Relaxed structures: HfVO4

In HfVO4, every O atom was replaced by S or Se. Each began in the structure of HfVO4, and the atoms and the lattice relaxed within its symmetry.

HfVO4 (R-3m), spin-polarized, unstable to distortion according to a learned potential, relaxed in PBE (CP2K):
{"group": "R-3m", "cell": {"a": 3.495, "c": 16.855}, "sites": [["Hf", "3b", 0, 0, 0.5], ["O", "6c", 0, 0, 0.1218], ["O", "6c", 0, 0, 0.3693], ["V", "3a", 0, 0, 0]]}

HfVS4 (R-3m), spin-polarized, unstable to distortion according to a learned potential, relaxed in PBE (CP2K):
{"group": "R-3m", "cell": {"a": 4.252, "c": 21.169}, "sites": [["Hf", "3b", 0, 0, 0.5], ["S", "6c", 0, 0, 0.1191], ["S", "6c", 0, 0, 0.3695], ["V", "3a", 0, 0, 0]]}

HfVSe4 (R-3m), spin-polarized, unstable to distortion according to a learned potential, relaxed in PBE (CP2K):
{"group": "R-3m", "cell": {"a": 4.493, "c": 22.475}, "sites": [["Hf", "3b", 0, 0, 0.5], ["Se", "6c", 0, 0, 0.1193], ["Se", "6c", 0, 0, 0.3711], ["V", "3a", 0, 0, 0]]}
